Cubic Sc3Ni9Ga4 from first principles

The starting structure is that of Mn3Ni9Ga4 (P4/mmm), with Mn replaced by Sc.

Method
VASP relaxed the atoms and the lattice in PBE, with PBE PAW potentials (Sc_sv, Ni_pv, Ga_d), a 520 eV cutoff, Gaussian smearing of 0.1 eV and 5×5×5 k-points along the computed cell's own vectors. The spins are collinear and spin–orbit coupling is left out, so no moment has an orbital part. An atom's moment is the part within a sphere round it, so the atoms' moments needn't add up to the cell's.

Computing times, on virtual CPUs of a shared Intel Xeon server
Method | k-points | Work | Runs | Total CPU time
PBE (VASP) | 5×5×5 | 1 cell of 16 atoms, relaxed | 4 | 53 min
A total includes any relaxation, mostly from another method's geometry, and further runs for band edges, spin states, other properties or references, whose cells and meshes can differ.

The atoms moved far, or the cell changed much in shape, as it relaxed. So its bonds may not be those of the starting structure. The PBE formation energy is against the pure elements, each relaxed by the same method, and has no fitted corrections. In a test on known compounds, such values lay typically 0.05 eV per atom from measured enthalpies, and over 0.18 in one case of ten. It doesn't show whether the crystal is stable against other compounds.

Results
Property | Method and value
Net spin moment of the 16-atom cell | PBE gives 0.00 μB
Formation energy | PBE gives −0.487 eV/atom
Volume | PBE gives 13.23 Å³ per atom

In PBE the state given has no atom with a moment of 0.1 μB or more, and no gap or one of under 0.1 eV. Its spins started with sizes of 1.5 μB on Ni. The crystal was first relaxed from a start with parallel spins, and two other patterns of signs were then tried at that geometry. Both ended with much the same moments as the first. An order that wasn't tried may lie lower. The relaxation kept the symmetry of the atoms and their starting spins. Any distortions of under 0.02 Å were then averaged out. The crystal started in the space group P4/mmm and ended in Pm-3m.

Structure
The crystal is cubic (Pm-3m). Its 16-atom cell in extended XYZ format, in Å:
16
Lattice="5.9594 0 0 0 5.9594 0 0 0 5.9594" pbc="T T T"
Sc 2.98 0 0
Sc 0 0 2.98
Sc 0 2.98 0
Ni 1.583 1.583 1.583
Ni 1.583 4.376 4.376
Ni 4.376 1.583 4.376
Ni 4.376 4.376 1.583
Ni 1.583 1.583 4.376
Ni 1.583 4.376 1.583
Ni 4.376 1.583 1.583
Ni 4.376 4.376 4.376
Ni 2.98 2.98 2.98
Ga 0 0 0
Ga 0 2.98 2.98
Ga 2.98 0 2.98
Ga 2.98 2.98 0

Spin moments in μB, in the same order of atoms:
PBE: 0.00 0.00 0.00 0.00 0.00 0.00 0.00 0.00 0.00 0.00 0.00 0.00 0.00 0.00 0.00 0.00